Relaxed structures: SeBr3

Hydrostatic pressure was applied to SeBr3. The atoms and the lattice relaxed at each pressure.

SeBr3 (Cm), at 1 GPa, relaxed in HSE06+D3 (VASP):
{"group": "Cm", "cell": {"a": 6.617, "b": 11.27, "c": 6.992, "beta": 110.76}, "sites": [["Br", "2a", 0.1855, 0.5, 0.6947], ["Br", "2a", 0.3163, 0.5, 0.2299], ["Br", "4b", 0.1828, 0.156, 0.7605], ["Br", "4b", 0.3127, 0.1583, 0.2878], ["Se", "4b", 0.009, 0.1095, 0.9969]]}

SeBr3 (Cm), at 1 GPa, relaxed in rev-vdW-DF2 (VASP):
{"group": "Cm", "cell": {"a": 6.516, "b": 11.056, "c": 6.87, "beta": 110.55}, "sites": [["Br", "2a", 0.176, 0.5, 0.6919], ["Br", "2a", 0.3077, 0.5, 0.2364], ["Br", "4b", 0.1851, 0.1596, 0.7468], ["Br", "4b", 0.3241, 0.1644, 0.2988], ["Se", "4b", 0.0043, 0.1152, 0.9978]]}

SeBr3 (Cm), at 1 GPa, relaxed in r2SCAN+D3(BJ) (VASP):
{"group": "Cm", "cell": {"a": 6.539, "b": 11.118, "c": 6.881, "beta": 110.23}, "sites": [["Br", "2a", 0.1776, 0.5, 0.6977], ["Br", "2a", 0.3172, 0.5, 0.2413], ["Br", "4b", 0.1792, 0.1588, 0.7483], ["Br", "4b", 0.3214, 0.1618, 0.2914], ["Se", "4b", 0.0075, 0.1128, 0.9983]]}

SeBr3 (Cm), at 2 GPa, relaxed in HSE06+D3 (VASP):
{"group": "Cm", "cell": {"a": 6.476, "b": 11.028, "c": 6.834, "beta": 110.23}, "sites": [["Br", "2a", 0.1777, 0.5, 0.6962], ["Br", "2a", 0.3155, 0.5, 0.2395], ["Br", "4b", 0.1817, 0.1573, 0.7519], ["Br", "4b", 0.3198, 0.1605, 0.2899], ["Se", "4b", 0.0073, 0.1116, 0.9978]]}

SeBr3 (Cm), at 2 GPa, relaxed in rev-vdW-DF2 (VASP):
{"group": "Cm", "cell": {"a": 6.417, "b": 10.88, "c": 6.765, "beta": 110.16}, "sites": [["Br", "2a", 0.1706, 0.5, 0.6938], ["Br", "2a", 0.3069, 0.5, 0.2431], ["Br", "4b", 0.1843, 0.1598, 0.7409], ["Br", "4b", 0.3296, 0.1654, 0.2997], ["Se", "4b", 0.0027, 0.1168, 0.9985]]}

SeBr3 (Cm), at 2 GPa, relaxed in r2SCAN+D3(BJ) (VASP):
{"group": "Cm", "cell": {"a": 6.432, "b": 10.938, "c": 6.778, "beta": 109.92}, "sites": [["Br", "2a", 0.1724, 0.5, 0.6983], ["Br", "2a", 0.315, 0.5, 0.2464], ["Br", "4b", 0.1795, 0.1593, 0.7432], ["Br", "4b", 0.3262, 0.163, 0.2931], ["Se", "4b", 0.006, 0.1144, 0.9988]]}

SeBr3 (Cm), at 3 GPa, relaxed in HSE06+D3 (VASP):
{"group": "Cm", "cell": {"a": 6.377, "b": 10.85, "c": 6.726, "beta": 109.84}, "sites": [["Br", "2a", 0.1722, 0.5, 0.698], ["Br", "2a", 0.3152, 0.5, 0.2464], ["Br", "4b", 0.1807, 0.1582, 0.7457], ["Br", "4b", 0.3251, 0.1618, 0.291], ["Se", "4b", 0.0059, 0.1133, 0.9986]]}

SeBr3 (Cm), at 3 GPa, relaxed in rev-vdW-DF2 (VASP):
{"group": "Cm", "cell": {"a": 6.344, "b": 10.738, "c": 6.686, "beta": 109.85}, "sites": [["Br", "2a", 0.1668, 0.5, 0.6955], ["Br", "2a", 0.3065, 0.5, 0.2482], ["Br", "4b", 0.1836, 0.16, 0.7364], ["Br", "4b", 0.3337, 0.166, 0.3002], ["Se", "4b", 0.0015, 0.1181, 0.9991]]}

SeBr3 (Cm), at 3 GPa, relaxed in r2SCAN+D3(BJ) (VASP):
{"group": "Cm", "cell": {"a": 6.354, "b": 10.796, "c": 6.701, "beta": 109.7}, "sites": [["Br", "2a", 0.1688, 0.5, 0.6988], ["Br", "2a", 0.3133, 0.5, 0.2499], ["Br", "4b", 0.1798, 0.1596, 0.7394], ["Br", "4b", 0.3299, 0.1639, 0.2945], ["Se", "4b", 0.0047, 0.1157, 0.9992]]}
